Crystal record: BaSb2O6 (Pbam)

BaSb2O6 was built from BaNb2O6 (P21/c) by replacing Nb by Sb.

How was it computed?
Structure relaxed by HSE06 in our DFT code. Relaxed separately: r2SCAN (our DFT code).

Computing times, on virtual CPUs of a shared AMD EPYC server
Method | k-points | One run
HSE06 (our DFT code) | 6×4×2 | 94 s on 2 CPUs
r2SCAN (our DFT code) | 6×4×2 | 55 s on 1 CPU
LAK (VASP) | 6×4×2 | not given
HISS (our DFT code) | 5×3×2 | 61 s on 2 CPUs
One run is the wall time to compute the 18-atom cell from scratch, at fixed geometry with those k-points, plus any analysis of its bands, orbitals and charges, which differs between methods. Semilocal runs correct the energies, forces and stresses of HISS (our DFT code) for a coarse k-mesh, and a single run's time leaves them out.

Spin-orbit coupling is left out of the properties listed below, though the crystal holds Sb.

Where are the atoms?
The crystal is orthorhombic (Pbam). Its primitive cell in fractional coordinates:
a, b, c = 3.906, 6.069, 10.331 Å; α, β, γ = 90°, 90°, 90°
O 0 0.5888 0.1535
O 0 0.4112 0.8465
O 0 0.0888 0.3465
O 0 0.9112 0.6535
O 0.5 0.1159 0.8037
O 0.5 0.8841 0.1963
O 0.5 0.6159 0.6963
O 0.5 0.3841 0.3037
O 0.5 0.6991 0.9674
O 0.5 0.3009 0.0326
O 0.5 0.1991 0.5326
O 0.5 0.8009 0.4674
Sb 0.5 0.0625 0.3535
Sb 0.5 0.9375 0.6465
Sb 0.5 0.5625 0.1465
Sb 0.5 0.4375 0.8535
Ba 0 0 0
Ba 0 0.5 0.5

What does the calculation predict?
Property | Method and value
Band gap (eV) | HSE06 gives 2.57, r2SCAN gives 1.47
Formation energy (eV/atom) | HSE06 gives −1.819, r2SCAN gives −1.992
Volume per atom (Å³) | HSE06 gives 13.60, r2SCAN gives 13.67

In HSE06 the gap is indirect. The hybrid HISS in our DFT code disagrees on the band gap, giving 3.85 eV. Local-orbital PBEsol in the program CP2K disagrees on the band gap, giving 0.22 eV.

What has been measured?
A sample of this composition has been made, with a cell that fits P-31m (quoted by Claes et al., 2026).

What is known of its stability?
At 0 K, HSE06 finds no imaginary vibration at the zone centre, though the machine-learned potential PET-OMat-S+D3(BJ) finds it unstable, with imaginary vibration in a supercell of 72 atoms (down to 60i cm⁻¹).